Relaxed structures: GaAl2BN4

In GaAl2BN4, every N atom was replaced by P, As or Sb. Each began in the structure of GaAl2BN4, and the atoms and the lattice relaxed within its symmetry.

GaAl2BP4 (Pm), relaxed in PBE (VASP):
{"group": "Pm", "cell": {"a": 6.126, "b": 3.685, "c": 6.506, "beta": 90.03}, "sites": [["Al", "1a", 0.9961, 0, 0.3427], ["Al", "1b", 0.4962, 0.5, 0.171], ["B", "1a", 0.4958, 0, 0.6652], ["Ga", "1b", 0.997, 0.5, 0.8175], ["P", "1a", 0.167, 0, 0.6636], ["P", "1a", 0.6111, 0, 0.3747], ["P", "1b", 0.1122, 0.5, 0.1587], ["P", "1b", 0.6046, 0.5, 0.8066]]}

GaAl2BAs4 (Pm), relaxed in PBE (VASP):
{"group": "Pm", "cell": {"a": 6.408, "b": 3.86, "c": 6.792, "beta": 90.06}, "sites": [["Al", "1a", 0.9963, 0, 0.3419], ["Al", "1b", 0.4952, 0.5, 0.1713], ["As", "1a", 0.1644, 0, 0.6637], ["As", "1a", 0.6122, 0, 0.3714], ["As", "1b", 0.1122, 0.5, 0.1599], ["As", "1b", 0.6057, 0.5, 0.8083], ["B", "1a", 0.4964, 0, 0.665], ["Ga", "1b", 0.9975, 0.5, 0.8184]]}
